Relaxed structures: MgZnPb2As4

In MgZnPb2As4, every Mg atom was replaced by Ca, Cd or Hg. Each began in the structure of MgZnPb2As4, and the atoms and the lattice relaxed within its symmetry.

CaZnPb2As4 (I-4), relaxed in PBEsol:
{"group": "I-4", "cell": {"a": 6.175, "c": 12.48}, "sites": [["As", "8g", 0.2238, 0.7391, 0.6361], ["Ca", "2a", 0, 0, 0], ["Pb", "2b", 0, 0, 0.5], ["Pb", "2c", 0, 0.5, 0.25], ["Zn", "2d", 0, 0.5, 0.75]]}

HgZnPb2As4 (I-4), relaxed in PBEsol:
{"group": "I-4", "cell": {"a": 6.045, "c": 12.224}, "sites": [["As", "8g", 0.2236, 0.2627, 0.87], ["Hg", "2a", 0, 0, 0], ["Pb", "2b", 0, 0, 0.5], ["Pb", "2c", 0, 0.5, 0.25], ["Zn", "2d", 0, 0.5, 0.75]]}

CdZnPb2As4 (I-4), held on the lattice of MgZnPb2As4, relaxed in r2SCAN:
{"group": "I-4", "cell": {"a": 6.04, "c": 12.246}, "sites": [["As", "8g", 0.2263, 0.2631, 0.8699], ["Cd", "2a", 0, 0, 0], ["Pb", "2b", 0, 0, 0.5], ["Pb", "2c", 0, 0.5, 0.25], ["Zn", "2d", 0, 0.5, 0.75]]}

CdZnPb2As4 (I-4), held on the lattice of MgZnPb2As4, relaxed in PBEsol:
{"group": "I-4", "cell": {"a": 6.012, "c": 12.227}, "sites": [["As", "8g", 0.2238, 0.2628, 0.87], ["Cd", "2a", 0, 0, 0], ["Pb", "2b", 0, 0, 0.5], ["Pb", "2c", 0, 0.5, 0.25], ["Zn", "2d", 0, 0.5, 0.75]]}
